Relaxed structures: Sc3NbO

In Sc3NbO, every Nb atom was replaced by Ta or W. Each began in the structure of Sc3NbO, and the atoms and the lattice relaxed within its symmetry.

Sc3NbO (Pm-3m), relaxed in LDA (VASP):
{"group": "Pm-3m", "cell": {"a": 4.329}, "sites": [["Nb", "1a", 0, 0, 0], ["O", "1b", 0.5, 0.5, 0.5], ["Sc", "3c", 0, 0.5, 0.5]]}

Sc3NbO (Pm-3m), relaxed in SCAN+rVV10 (VASP):
{"group": "Pm-3m", "cell": {"a": 4.414}, "sites": [["Nb", "1a", 0, 0, 0], ["O", "1b", 0.5, 0.5, 0.5], ["Sc", "3c", 0, 0.5, 0.5]]}

Sc3NbO (Pm-3m), relaxed in r2SCAN+D3(BJ) (our DFT code):
{"group": "Pm-3m", "cell": {"a": 4.4}, "sites": [["Nb", "1a", 0, 0, 0], ["O", "1b", 0.5, 0.5, 0.5], ["Sc", "3c", 0, 0.5, 0.5]]}

Sc3TaO (Pm-3m), relaxed in PBEsol (our DFT code):
{"group": "Pm-3m", "cell": {"a": 4.371}, "sites": [["O", "1b", 0.5, 0.5, 0.5], ["Sc", "3c", 0, 0.5, 0.5], ["Ta", "1a", 0, 0, 0]]}

Sc3TaO (Pm-3m), relaxed in LDA (VASP):
{"group": "Pm-3m", "cell": {"a": 4.323}, "sites": [["O", "1b", 0.5, 0.5, 0.5], ["Sc", "3c", 0, 0.5, 0.5], ["Ta", "1a", 0, 0, 0]]}

Sc3TaO (Pm-3m), relaxed in SCAN+rVV10 (VASP):
{"group": "Pm-3m", "cell": {"a": 4.397}, "sites": [["O", "1b", 0.5, 0.5, 0.5], ["Sc", "3c", 0, 0.5, 0.5], ["Ta", "1a", 0, 0, 0]]}

Sc3TaO (Pm-3m), relaxed in r2SCAN+D3(BJ) (our DFT code):
{"group": "Pm-3m", "cell": {"a": 4.395}, "sites": [["O", "1b", 0.5, 0.5, 0.5], ["Sc", "3c", 0, 0.5, 0.5], ["Ta", "1a", 0, 0, 0]]}

Sc3WO (Pm-3m), relaxed in PBEsol (our DFT code):
{"group": "Pm-3m", "cell": {"a": 4.313}, "sites": [["O", "1b", 0.5, 0.5, 0.5], ["Sc", "3c", 0, 0.5, 0.5], ["W", "1a", 0, 0, 0]]}

Sc3WO (Pm-3m), relaxed in LDA (VASP):
{"group": "Pm-3m", "cell": {"a": 4.27}, "sites": [["O", "1b", 0.5, 0.5, 0.5], ["Sc", "3c", 0, 0.5, 0.5], ["W", "1a", 0, 0, 0]]}

Sc3WO (Pm-3m), relaxed in SCAN+rVV10 (VASP):
{"group": "Pm-3m", "cell": {"a": 4.335}, "sites": [["O", "1b", 0.5, 0.5, 0.5], ["Sc", "3c", 0, 0.5, 0.5], ["W", "1a", 0, 0, 0]]}

Sc3WO (Pm-3m), relaxed in r2SCAN+D3(BJ) (our DFT code):
{"group": "Pm-3m", "cell": {"a": 4.332}, "sites": [["O", "1b", 0.5, 0.5, 0.5], ["Sc", "3c", 0, 0.5, 0.5], ["W", "1a", 0, 0, 0]]}

Sc3WO (Pm-3m), held on the lattice of Sc3NbO, relaxed in r2SCAN (our DFT code):
{"group": "Pm-3m", "cell": {"a": 4.426}, "sites": [["O", "1b", 0.5, 0.5, 0.5], ["Sc", "3c", 0, 0.5, 0.5], ["W", "1a", 0, 0, 0]]}

Sc3WO (Pm-3m), held on the lattice of Sc3NbO, relaxed in PBEsol (our DFT code):
{"group": "Pm-3m", "cell": {"a": 4.375}, "sites": [["O", "1b", 0.5, 0.5, 0.5], ["Sc", "3c", 0, 0.5, 0.5], ["W", "1a", 0, 0, 0]]}

Sc3WO (Pm-3m), held on the lattice of Sc3NbO, relaxed in LDA (VASP):
{"group": "Pm-3m", "cell": {"a": 4.329}, "sites": [["O", "1b", 0.5, 0.5, 0.5], ["Sc", "3c", 0, 0.5, 0.5], ["W", "1a", 0, 0, 0]]}

Sc3WO (Pm-3m), held on the lattice of Sc3NbO, relaxed in SCAN+rVV10 (VASP):
{"group": "Pm-3m", "cell": {"a": 4.414}, "sites": [["O", "1b", 0.5, 0.5, 0.5], ["Sc", "3c", 0, 0.5, 0.5], ["W", "1a", 0, 0, 0]]}

Sc3WO (Pm-3m), held on the lattice of Sc3NbO, relaxed in r2SCAN+D3(BJ) (our DFT code):
{"group": "Pm-3m", "cell": {"a": 4.4}, "sites": [["O", "1b", 0.5, 0.5, 0.5], ["Sc", "3c", 0, 0.5, 0.5], ["W", "1a", 0, 0, 0]]}
